Relaxed structures: CuPS3

In CuPS3, one P atom in 8 was replaced by Si, Sn or Sb. All runs used one cell of 40 atoms, in which the atoms and the lattice relaxed.

CuPS3 (P42/mnm), relaxed in HSE12:
{"group": "P4_2/mnm", "cell": {"a": 5.441, "c": 14.867}, "sites": [["Cu", "4d", 0, 0.5, 0.25], ["P", "4e", 0, 0, 0.4044], ["S", "4g", 0.2018, 0.2018, 0.5], ["S", "8j", 0.2256, 0.7744, 0.3369]]}

Si substituting for P in CuPS3 (P42/mnm), 1 in 8, relaxed in r2SCAN:
{"group": "Imm2", "cell": {"a": 7.459, "b": 7.509, "c": 30.013}, "sites": [["Cu", "8e", 0.2463, 0.2531, 0.1248], ["Cu", "8e", 0.2487, 0.2512, 0.8751], ["P", "2a", 0, 0, 0.4524], ["P", "2a", 0, 0, 0.5476], ["P", "2a", 0, 0, 0.9534], ["P", "2b", 0, 0.5, 0.2034], ["P", "2b", 0, 0.5, 0.2984], ["P", "2b", 0, 0.5, 0.7019], ["P", "2b", 0, 0.5, 0.7972], ["S", "4c", 0.2101, 0, 0.5002], ["S", "4c", 0.2147, 0, 0.9976], ["S", "4c", 0.2329, 0.5, 0.6674], ["S", "4c", 0.234, 0.5, 0.3323], ["S", "4c", 0.2344, 0.5, 0.8311], ["S", "4c", 0.2355, 0.5, 0.1703], ["S", "4d", 0, 0.2318, 0.5823], ["S", "4d", 0, 0.232, 0.4182], ["S", "4d", 0, 0.2334, 0.9183], ["S", "4d", 0, 0.2431, 0.0812], ["S", "4d", 0, 0.2907, 0.251], ["S", "4d", 0, 0.291, 0.7497], ["Si", "2a", 0, 0, 0.0468]]}

Si substituting for P in CuPS3 (P42/mnm), 1 in 8, relaxed in PBEsol:
{"group": "Imm2", "cell": {"a": 7.357, "b": 7.404, "c": 29.814}, "sites": [["Cu", "8e", 0.2466, 0.2538, 0.1251], ["Cu", "8e", 0.2489, 0.2516, 0.8749], ["P", "2a", 0, 0, 0.4524], ["P", "2a", 0, 0, 0.5477], ["P", "2a", 0, 0, 0.9534], ["P", "2b", 0, 0.5, 0.2035], ["P", "2b", 0, 0.5, 0.2984], ["P", "2b", 0, 0.5, 0.7018], ["P", "2b", 0, 0.5, 0.7971], ["S", "4c", 0.2143, 0, 0.5002], ["S", "4c", 0.2189, 0, 0.9976], ["S", "4c", 0.2381, 0.5, 0.6673], ["S", "4c", 0.2393, 0.5, 0.3323], ["S", "4c", 0.2398, 0.5, 0.8309], ["S", "4c", 0.2411, 0.5, 0.1705], ["S", "4d", 0, 0.2367, 0.5824], ["S", "4d", 0, 0.2373, 0.4182], ["S", "4d", 0, 0.2386, 0.9184], ["S", "4d", 0, 0.2489, 0.081], ["S", "4d", 0, 0.2863, 0.251], ["S", "4d", 0, 0.2867, 0.7495], ["Si", "2a", 0, 0, 0.047]]}

Si substituting for P in CuPS3 (P42/mnm), 1 in 8, relaxed in HSE06:
{"group": "Imm2", "cell": {"a": 7.543, "b": 7.681, "c": 30.075}, "sites": [["Cu", "8e", 0.2438, 0.253, 0.1248], ["Cu", "8e", 0.2485, 0.2514, 0.8748], ["P", "2a", 0, 0, 0.4524], ["P", "2a", 0, 0, 0.5474], ["P", "2a", 0, 0, 0.953], ["P", "2b", 0, 0.5, 0.204], ["P", "2b", 0, 0.5, 0.2986], ["P", "2b", 0, 0.5, 0.7022], ["P", "2b", 0, 0.5, 0.7972], ["S", "4c", 0.2058, 0, 0.5004], ["S", "4c", 0.211, 0, 0.9974], ["S", "4c", 0.2283, 0.5, 0.6674], ["S", "4c", 0.2299, 0.5, 0.3323], ["S", "4c", 0.2306, 0.5, 0.8307], ["S", "4c", 0.2317, 0.5, 0.1709], ["S", "4d", 0, 0.2247, 0.5824], ["S", "4d", 0, 0.2259, 0.4189], ["S", "4d", 0, 0.2274, 0.9186], ["S", "4d", 0, 0.2383, 0.0805], ["S", "4d", 0, 0.2972, 0.2512], ["S", "4d", 0, 0.2976, 0.7495], ["Si", "2a", 0, 0, 0.0464]]}

Sn substituting for P in CuPS3 (P42/mnm), 1 in 8, relaxed in r2SCAN:
{"group": "Imm2", "cell": {"a": 7.421, "b": 7.58, "c": 30.378}, "sites": [["Cu", "8e", 0.249, 0.2462, 0.3737], ["Cu", "8e", 0.25, 0.241, 0.6274], ["P", "2a", 0, 0, 0.4521], ["P", "2a", 0, 0, 0.5476], ["P", "2a", 0, 0, 0.9497], ["P", "2b", 0, 0.5, 0.2058], ["P", "2b", 0, 0.5, 0.2992], ["P", "2b", 0, 0.5, 0.702], ["P", "2b", 0, 0.5, 0.7964], ["S", "4c", 0.2097, 0, 0.5002], ["S", "4c", 0.2258, 0, 0.99], ["S", "4c", 0.2325, 0.5, 0.6671], ["S", "4c", 0.2341, 0.5, 0.3329], ["S", "4c", 0.2359, 0.5, 0.8298], ["S", "4c", 0.2393, 0.5, 0.174], ["S", "4d", 0, 0.2284, 0.4176], ["S", "4d", 0, 0.2288, 0.5829], ["S", "4d", 0, 0.2333, 0.9154], ["S", "4d", 0, 0.2752, 0.0854], ["S", "4d", 0, 0.2921, 0.2524], ["S", "4d", 0, 0.2932, 0.7492], ["Sn", "2a", 0, 0, 0.0491]]}

Sn substituting for P in CuPS3 (P42/mnm), 1 in 8, relaxed in PBEsol:
{"group": "Imm2", "cell": {"a": 7.325, "b": 7.457, "c": 30.184}, "sites": [["Cu", "8e", 0.2487, 0.2454, 0.3734], ["Cu", "8e", 0.2493, 0.2599, 0.1277], ["P", "2a", 0, 0, 0.4522], ["P", "2a", 0, 0, 0.5478], ["P", "2a", 0, 0, 0.9497], ["P", "2b", 0, 0.5, 0.2059], ["P", "2b", 0, 0.5, 0.2992], ["P", "2b", 0, 0.5, 0.7018], ["P", "2b", 0, 0.5, 0.7961], ["S", "4c", 0.2136, 0, 0.5004], ["S", "4c", 0.2299, 0, 0.9899], ["S", "4c", 0.2375, 0.5, 0.6668], ["S", "4c", 0.2392, 0.5, 0.3329], ["S", "4c", 0.2417, 0.5, 0.8293], ["S", "4c", 0.2452, 0.5, 0.1744], ["S", "4d", 0, 0.2336, 0.5833], ["S", "4d", 0, 0.2337, 0.4176], ["S", "4d", 0, 0.2386, 0.9155], ["S", "4d", 0, 0.2826, 0.0851], ["S", "4d", 0, 0.2873, 0.2525], ["S", "4d", 0, 0.2884, 0.7489], ["Sn", "2a", 0, 0, 0.0493]]}

Sn substituting for P in CuPS3 (P42/mnm), 1 in 8, relaxed in HSE06:
{"group": "Imm2", "cell": {"a": 7.548, "b": 7.727, "c": 30.394}, "sites": [["Cu", "8e", 0.2487, 0.2594, 0.1272], ["Cu", "8e", 0.249, 0.2459, 0.3737], ["P", "2a", 0, 0, 0.4523], ["P", "2a", 0, 0, 0.5474], ["P", "2a", 0, 0, 0.9492], ["P", "2b", 0, 0.5, 0.2062], ["P", "2b", 0, 0.5, 0.2994], ["P", "2b", 0, 0.5, 0.7021], ["P", "2b", 0, 0.5, 0.7964], ["S", "4c", 0.2045, 0, 0.5004], ["S", "4c", 0.2204, 0, 0.9898], ["S", "4c", 0.2271, 0.5, 0.6672], ["S", "4c", 0.2288, 0.5, 0.3329], ["S", "4c", 0.2312, 0.5, 0.8294], ["S", "4c", 0.2339, 0.5, 0.1744], ["S", "4d", 0, 0.2228, 0.5828], ["S", "4d", 0, 0.2229, 0.4184], ["S", "4d", 0, 0.2272, 0.9153], ["S", "4d", 0, 0.269, 0.085], ["S", "4d", 0, 0.2979, 0.2527], ["S", "4d", 0, 0.299, 0.7491], ["Sn", "2a", 0, 0, 0.0487]]}

Sb substituting for P in CuPS3 (P42/mnm), 1 in 8, relaxed in r2SCAN:
{"group": "Imm2", "cell": {"a": 7.502, "b": 7.581, "c": 30.223}, "sites": [["Cu", "8e", 0.2477, 0.247, 0.3735], ["Cu", "8e", 0.2483, 0.2424, 0.628], ["P", "2a", 0, 0, 0.4519], ["P", "2a", 0, 0, 0.5481], ["P", "2a", 0, 0, 0.9477], ["P", "2b", 0, 0.5, 0.205], ["P", "2b", 0, 0.5, 0.2989], ["P", "2b", 0, 0.5, 0.7022], ["P", "2b", 0, 0.5, 0.797], ["S", "4c", 0.2078, 0, 0.5002], ["S", "4c", 0.2227, 0, 0.9907], ["S", "4c", 0.2318, 0.5, 0.6679], ["S", "4c", 0.2322, 0.5, 0.3325], ["S", "4c", 0.2342, 0.5, 0.8302], ["S", "4c", 0.2373, 0.5, 0.1728], ["S", "4d", 0, 0.2289, 0.5828], ["S", "4d", 0, 0.2289, 0.4175], ["S", "4d", 0, 0.2331, 0.9149], ["S", "4d", 0, 0.2675, 0.0866], ["S", "4d", 0, 0.2921, 0.2517], ["S", "4d", 0, 0.293, 0.7495], ["Sb", "2a", 0, 0, 0.0488]]}

Sb substituting for P in CuPS3 (P42/mnm), 1 in 8, relaxed in PBEsol:
{"group": "Imm2", "cell": {"a": 7.405, "b": 7.478, "c": 30.006}, "sites": [["Cu", "8e", 0.2475, 0.2467, 0.3734], ["Cu", "8e", 0.2483, 0.2426, 0.628], ["P", "2a", 0, 0, 0.452], ["P", "2a", 0, 0, 0.5483], ["P", "2a", 0, 0, 0.9476], ["P", "2b", 0, 0.5, 0.205], ["P", "2b", 0, 0.5, 0.2989], ["P", "2b", 0, 0.5, 0.7022], ["P", "2b", 0, 0.5, 0.7969], ["S", "4c", 0.2116, 0, 0.5003], ["S", "4c", 0.227, 0, 0.9903], ["S", "4c", 0.237, 0.5, 0.6679], ["S", "4c", 0.2372, 0.5, 0.3325], ["S", "4c", 0.2395, 0.5, 0.83], ["S", "4c", 0.2426, 0.5, 0.1729], ["S", "4d", 0, 0.2337, 0.5831], ["S", "4d", 0, 0.234, 0.4175], ["S", "4d", 0, 0.2385, 0.9149], ["S", "4d", 0, 0.274, 0.0866], ["S", "4d", 0, 0.2879, 0.2518], ["S", "4d", 0, 0.2888, 0.7494], ["Sb", "2a", 0, 0, 0.0488]]}

Sb substituting for P in CuPS3 (P42/mnm), 1 in 8, relaxed in HSE12:
{"group": "Imm2", "cell": {"a": 7.681, "b": 7.749, "c": 30.113}, "sites": [["Cu", "8e", 0.2475, 0.2469, 0.3737], ["Cu", "8e", 0.2477, 0.2432, 0.6278], ["P", "2a", 0, 0, 0.4523], ["P", "2a", 0, 0, 0.548], ["P", "2a", 0, 0, 0.9477], ["P", "2b", 0, 0.5, 0.2049], ["P", "2b", 0, 0.5, 0.2989], ["P", "2b", 0, 0.5, 0.7022], ["P", "2b", 0, 0.5, 0.7969], ["S", "4c", 0.2008, 0, 0.5002], ["S", "4c", 0.2148, 0, 0.9911], ["S", "4c", 0.2248, 0.5, 0.6681], ["S", "4c", 0.225, 0.5, 0.3324], ["S", "4c", 0.2267, 0.5, 0.83], ["S", "4c", 0.2289, 0.5, 0.1726], ["S", "4d", 0, 0.2224, 0.4182], ["S", "4d", 0, 0.2225, 0.5824], ["S", "4d", 0, 0.2258, 0.915], ["S", "4d", 0, 0.2588, 0.0859], ["S", "4d", 0, 0.2991, 0.2518], ["S", "4d", 0, 0.2999, 0.7494], ["Sb", "2a", 0, 0, 0.0487]]}

Sb substituting for P in CuPS3 (P42/mnm), 1 in 8, relaxed in HSE06:
{"group": "Imm2", "cell": {"a": 7.685, "b": 7.753, "c": 30.122}, "sites": [["Cu", "8e", 0.2475, 0.2469, 0.3737], ["Cu", "8e", 0.2479, 0.2433, 0.6278], ["P", "2a", 0, 0, 0.4521], ["P", "2a", 0, 0, 0.5482], ["P", "2a", 0, 0, 0.9476], ["P", "2b", 0, 0.5, 0.2048], ["P", "2b", 0, 0.5, 0.299], ["P", "2b", 0, 0.5, 0.7021], ["P", "2b", 0, 0.5, 0.797], ["S", "4c", 0.2013, 0, 0.5003], ["S", "4c", 0.2155, 0, 0.9909], ["S", "4c", 0.2253, 0.5, 0.6679], ["S", "4c", 0.2255, 0.5, 0.3326], ["S", "4c", 0.2272, 0.5, 0.8302], ["S", "4c", 0.2295, 0.5, 0.1725], ["S", "4d", 0, 0.2229, 0.4179], ["S", "4d", 0, 0.2229, 0.5826], ["S", "4d", 0, 0.2263, 0.9147], ["S", "4d", 0, 0.2595, 0.0862], ["S", "4d", 0, 0.2986, 0.2518], ["S", "4d", 0, 0.2994, 0.7494], ["Sb", "2a", 0, 0, 0.0488]]}
